Computed properties of In4Al2B2Sb7As (Amm2)

In4Al2B2Sb7As was derived from In2AlBSb4 (Pmm2; itself made from InAlSb2 by substitution) by replacing 12.5% of the Sb by As in an ordered pattern.

r2SCAN: meta-GGA DFT (VASP), gave the structure
HSE06: hybrid DFT (VASP), at the r2SCAN geometry
LDA: plane-wave DFT (GPAW), relaxed for itself
MACE-MPA-0: machine-learned potential, relaxed for itself

Computing times, on virtual CPUs of a shared server
Method | k-points | One run
r2SCAN (VASP) | 4×4×3 | not given
LDA (GPAW) | 4×4×3 | 4.9 min on 8 CPUs
HSE06 (VASP) | 2×2×2 | not given
MACE-MPA-0 | n/a | under 1 s on 1 CPU
One run is the wall time to compute the 16-atom cell from scratch, at fixed geometry with those k-points, plus any analysis of its bands, orbitals and charges, which differs between methods.

The crystal is orthorhombic, Amm2 (No. 38), with a = 8.563 Å, b = 8.498 Å, c = 12.391 Å. Its sites are B 4e (1/2, 0.248, 0.2428); Al 4d (0, 0.263, 0.2598); In 4c (0.256, 0, 0.9951), 4c (0.269, 0, 0.4993); As 2a (0, 0, 0.8755); Sb 2a (0, 0, 0.3767), 8f (0.271, 1/4, 0.1425), 2b (1/2, 0, 0.8425), 2b (1/2, 0, 0.3414). Al has 1 As at 2.48 and 3 Sb at 2.66 to 2.74 Å; B has 4 Sb at 2.32 to 2.47 Å.

Method | Band gap (eV) | Formation energy (eV/atom) | Volume per atom (Å³) | Bulk modulus (GPa)
r2SCAN | 0.03 | 0.004 | 28.18 | n/a
HSE06 | 0.43 | n/a | n/a | n/a
LDA | 0.00 | 0.104 | 26.69 | n/a
MACE-MPA-0 | n/a | 0.079 | 28.93 | 51

The r2SCAN gap is so narrow that the bands may be crossed or inverted.

At 0 K, MACE-MPA-0 finds no imaginary vibration at the zone centre. Its r2SCAN energy of mixing from In2AlBSb4 and In2AlBAs4 in the Pmm2 structure is −7 meV/atom.